Ge6HfSe8 (R-3)

This crystal was derived from Ge6SnSe8 (R-3) by replacing Sn by Hf.

The geometry is from r2SCAN+rVV10 (VASP, 500 eV cutoff) under symmetry constraints. Single-point runs followed with the hybrid HSE06 (VASP) and TASK (GPAW). Values from rev-vdW-DF2 (VASP) follow a separate relaxation.

Computing times, on virtual CPUs of a shared Intel Xeon server
Method | k-points | One run
r2SCAN+rVV10 (VASP) | 5×5×5 | not given
rev-vdW-DF2 (VASP) | 5×5×5 | not given
r2SCAN (GPAW) | 5×5×5 | 9.1 min on 8 CPUs
TASK (GPAW) | 5×5×5 | 9.3 min on 2 CPUs
B3LYP (VASP) | 2×2×2 | not given
HSE06 (VASP) | 3×3×3 | not given
One run is the wall time to compute the 15-atom cell from scratch, at fixed geometry with those k-points, plus any analysis of its bands, orbitals and charges, which differs between methods. Semilocal runs correct the energies, forces and stresses of B3LYP (VASP) for a coarse k-mesh, and a single run's time leaves them out.

TASK is a meta-GGA for band gaps, whose exchange depends strongly on the kinetic energy density, with LDA correlation.

The crystal is trigonal (R-3). Its primitive cell in fractional coordinates:
a, b, c = 7.539, 7.539, 7.539 Å; α, β, γ = 74.78°, 74.78°, 74.78°
Ge 0.3646 0.6055 0.1197
Ge 0.6354 0.3945 0.8803
Ge 0.1197 0.3646 0.6055
Ge 0.8803 0.6354 0.3945
Ge 0.6055 0.1197 0.3646
Ge 0.3945 0.8803 0.6354
Se 0.2853 0.2853 0.2853
Se 0.7147 0.7147 0.7147
Se 0.1275 0.8324 0.3173
Se 0.8725 0.1676 0.6827
Se 0.3173 0.1275 0.8324
Se 0.6827 0.8725 0.1676
Se 0.8324 0.3173 0.1275
Se 0.1676 0.6827 0.8725
Hf 0 0 0

Hf has 6 Se at 2.69 Å.

Band gap (eV): r2SCAN+rVV10 gives 1.30, HSE06 gives 1.64, rev-vdW-DF2 gives 1.10, TASK gives 1.76
Formation energy (eV/atom): r2SCAN+rVV10 gives −0.411, rev-vdW-DF2 gives −0.393
Volume per atom (Å³): r2SCAN+rVV10 gives 26.02, rev-vdW-DF2 gives 25.94
Harmonic-mean electron mass (m_e): r2SCAN+rVV10 gives 0.404, rev-vdW-DF2 gives 0.408, TASK gives 0.459
Harmonic-mean hole mass (m_e): r2SCAN+rVV10 gives 2.25, TASK gives 1.98

In r2SCAN+rVV10 the gap is indirect; the conduction edge is mainly Ge p and Hf d.